Computed properties of FeCu4Zn (P4/mmm)

FeCu4Zn was derived from FeIr4Zn (P4/mmm) by replacing Ir by Cu.

How was it computed?
We optimised the atoms and lattice with plane-wave r2SCAN in VASP, keeping the symmetry. For comparison we relaxed it with PBEsol (VASP) and the machine-learned potential MACE-MPA-0.

Computing times, on virtual CPUs of a shared Intel Xeon server
Method | k-points | One run
r2SCAN (VASP) | 9×9×3 | not given
PBEsol (VASP) | 9×9×3 | not given
MACE-MPA-0 | n/a | under 1 s on 1 CPU
PBEsol+DMFT (w2dynamics) | 14×14×4 | 5.9 min on 8 CPUs
One run is the wall time to compute the 12-atom cell from scratch, at fixed geometry with those k-points, plus any analysis of its bands, orbitals and charges, which differs between methods. DMFT's k-points and times are for primitive cells, which can have fewer atoms, and one run covers its bands and all the iterations of its loop.

r2SCAN tends to overstate a metal's moments. The density of states is a broadened average over interpolated bands, and can be 20% or more from the value at the Fermi level itself. Bulk FeCu4Zn was computed with one antiparallel order, which can lower its symmetry. At its relaxed geometry under PBEsol, the parallel order ends about 325 meV per magnetic atom lower, so the moment, gap and stability given are not the ground state's. That test may not hold for r2SCAN, which finds much larger moments.

Where are the atoms?
data_FeCu4Zn
_symmetry_space_group_name_H-M 'P4/mmm'
_symmetry_Int_Tables_number 123
_cell_length_a 2.59
_cell_length_b 2.59
_cell_length_c 10.734
_cell_angle_alpha 90
_cell_angle_beta 90
_cell_angle_gamma 90
loop_
_atom_site_label
_atom_site_fract_x
_atom_site_fract_y
_atom_site_fract_z
Fe1 0 0 0
Zn1 0.5 0.5 0.5
Cu1 0 0 0.3304
Cu2 0.5 0.5 0.1678

What does the calculation predict?
Property | Method and value
Formation energy (eV/atom) | r2SCAN gives 0.092, PBEsol gives 0.088, MACE-MPA-0 gives 0.032
Volume per atom (Å³) | r2SCAN gives 12.00, PBEsol gives 11.67, MACE-MPA-0 gives 12.34
Bulk modulus (GPa) | MACE-MPA-0 gives 120
Density of states within 0.4 eV of E_F (states/eV per atom) | r2SCAN gives 0.51, PBEsol gives 0.75

It has no band gap in r2SCAN, and the states at the Fermi level are mainly Fe d and Cu d. Dynamical mean-field theory (PBEsol+DMFT in w2dynamics; U = 6.6 eV and J = 0.82 eV on Fe d) describes the paramagnet at 600 K. Such results depend on U and J. The paramagnet is a bad metal, in which d electrons of Fe scatter too strongly to form quasiparticles, so it has no mass enhancement. It has unscreened d moments of up to 2.4 μB.

What is known of its stability?
At 0 K, MACE-MPA-0 finds no imaginary vibration in a supercell of 48 atoms. In r2SCAN it is unstable against its elements.